Relaxed structures: GaAl2N3

In GaAl2N3, one Ga atom in 8 (site 1 of 2) was replaced by B, Fe or Sn. All runs used one cell of 48 atoms, in which the atoms and the lattice relaxed.

B substituting for Ga (site 1 of 2) in GaAl2N3 (R3), 1 in 8, relaxed in PBE (VASP):
{"group": "R3", "cell": {"a": 10.843, "c": 15.176}, "sites": [["Al", "3a", 0, 0, 0.8332], ["Al", "9b", 0.0004, 0.6661, 0.9998], ["Al", "9b", 0.0011, 0.165, 0.0043], ["Al", "9b", 0.0064, 0.5045, 0.8317], ["Al", "9b", 0.1631, 0.0004, 0.3302], ["Al", "9b", 0.1664, 0.499, 0.3335], ["B", "3a", 0, 0, 0.1652], ["Ga", "3a", 0, 0, 0.5002], ["Ga", "9b", 0.1652, 0.3337, 0.5001], ["Ga", "9b", 0.1692, 0.8292, 0.8333], ["N", "3a", 0, 0, 0.0548], ["N", "3a", 0, 0, 0.3722], ["N", "3a", 0, 0, 0.7071], ["N", "9b", 0.0001, 0.5004, 0.3705], ["N", "9b", 0.002, 0.4998, 0.0368], ["N", "9b", 0.0037, 0.165, 0.8776], ["N", "9b", 0.0044, 0.67, 0.2083], ["N", "9b", 0.005, 0.147, 0.2022], ["N", "9b", 0.1656, 0.4911, 0.2087], ["N", "9b", 0.1675, 0.3353, 0.0389]]}

Fe substituting for Ga (site 1 of 2) in GaAl2N3 (R3), 1 in 8, spin-polarized, relaxed in PBE (VASP):
{"group": "R3", "cell": {"a": 10.938, "c": 15.307}, "sites": [["Al", "3a", 0, 0, 0.8332], ["Al", "9b", 0.0008, 0.6669, 0], ["Al", "9b", 0.001, 0.1672, 0.0002], ["Al", "9b", 0.1661, 0.4993, 0.0001], ["Al", "9b", 0.1665, 0.8331, 0.1662], ["Al", "9b", 0.1666, 0.0009, 0.6667], ["Fe", "3a", 0, 0, 0.1671], ["Ga", "3a", 0, 0, 0.499], ["Ga", "9b", 0.0001, 0.4998, 0.167], ["Ga", "9b", 0.0001, 0.5004, 0.4988], ["N", "3a", 0, 0, 0.0376], ["N", "3a", 0, 0, 0.3697], ["N", "3a", 0, 0, 0.7074], ["N", "9b", 0.0001, 0.5001, 0.0379], ["N", "9b", 0.0001, 0.5, 0.3696], ["N", "9b", 0.0004, 0.6627, 0.8754], ["N", "9b", 0.0006, 0.1628, 0.8754], ["N", "9b", 0.0038, 0.1723, 0.2088], ["N", "9b", 0.1667, 0.8331, 0.0406], ["N", "9b", 0.1675, 0.4962, 0.2086]]}

Sn substituting for Ga (site 1 of 2) in GaAl2N3 (R3), 1 in 8, spin-polarized, relaxed in PBE (VASP):
{"group": "R3", "cell": {"a": 10.998, "c": 15.438}, "sites": [["Al", "3a", 0, 0, 0.8327], ["Al", "9b", 0.0001, 0.1704, 0.3364], ["Al", "9b", 0.001, 0.169, 0.9966], ["Al", "9b", 0.001, 0.6675, 0.0003], ["Al", "9b", 0.1662, 0.0011, 0.6665], ["Al", "9b", 0.1685, 0.8314, 0.1672], ["Ga", "3a", 0, 0, 0.4987], ["Ga", "9b", 0.0002, 0.5008, 0.167], ["Ga", "9b", 0.0034, 0.5017, 0.4978], ["N", "3a", 0, 0, 0.0266], ["N", "3a", 0, 0, 0.3682], ["N", "3a", 0, 0, 0.7071], ["N", "9b", 0.0014, 0.5008, 0.7087], ["N", "9b", 0.0015, 0.6632, 0.8759], ["N", "9b", 0.0035, 0.1849, 0.2135], ["N", "9b", 0.1626, 0.0007, 0.8734], ["N", "9b", 0.1659, 0.8316, 0.3722], ["N", "9b", 0.1663, 0.3336, 0.7022], ["N", "9b", 0.1682, 0.0031, 0.542], ["Sn", "3a", 0, 0, 0.1672]]}
